Relaxed structures: Cs2HgF4

Biaxial strain was applied to Cs2HgF4 in the (001) plane. Positive strain is tensile. Indices refer to the conventional cell of the ordered crystal (I4/mmm). The atoms and the rest of the lattice relaxed, so that the only stress is the imposed one.

Cs2HgF4 (I4/mmm), relaxed in LDA:
{"group": "I4/mmm", "cell": {"a": 4.537, "c": 14.029}, "sites": [["Cs", "4e", 0, 0, 0.3573], ["F", "4c", 0, 0.5, 0], ["F", "4e", 0, 0, 0.1578], ["Hg", "2a", 0, 0, 0]]}

Cs2HgF4 (I4/mmm), -3% biaxial strain in the (001) plane, relaxed in LDA:
{"group": "I4/mmm", "cell": {"a": 4.401, "c": 14.417}, "sites": [["Cs", "4e", 0, 0, 0.3537], ["F", "4c", 0, 0.5, 0], ["F", "4e", 0, 0, 0.1582], ["Hg", "2a", 0, 0, 0]]}

Cs2HgF4 (I4/mmm), -1.5% biaxial strain in the (001) plane, relaxed in LDA:
{"group": "I4/mmm", "cell": {"a": 4.469, "c": 14.215}, "sites": [["Cs", "4e", 0, 0, 0.3555], ["F", "4c", 0, 0.5, 0], ["F", "4e", 0, 0, 0.158], ["Hg", "2a", 0, 0, 0]]}

Cs2HgF4 (I4/mmm), +1.5% biaxial strain in the (001) plane, relaxed in LDA:
{"group": "I4/mmm", "cell": {"a": 4.605, "c": 13.853}, "sites": [["Cs", "4e", 0, 0, 0.3591], ["F", "4c", 0, 0.5, 0], ["F", "4e", 0, 0, 0.1577], ["Hg", "2a", 0, 0, 0]]}

Cs2HgF4 (I4/mmm), +3% biaxial strain in the (001) plane, relaxed in LDA:
{"group": "I4/mmm", "cell": {"a": 4.673, "c": 13.697}, "sites": [["Cs", "4e", 0, 0, 0.3607], ["F", "4c", 0, 0.5, 0], ["F", "4e", 0, 0, 0.1576], ["Hg", "2a", 0, 0, 0]]}

Cs2HgF4 (I4/mmm), +3% biaxial strain in the (001) plane, other dimensions held, relaxed in LDA:
{"group": "I4/mmm", "cell": {"a": 4.673, "c": 14.029}, "sites": [["Cs", "4e", 0, 0, 0.3603], ["F", "4c", 0, 0.5, 0], ["F", "4e", 0, 0, 0.1553], ["Hg", "2a", 0, 0, 0]]}
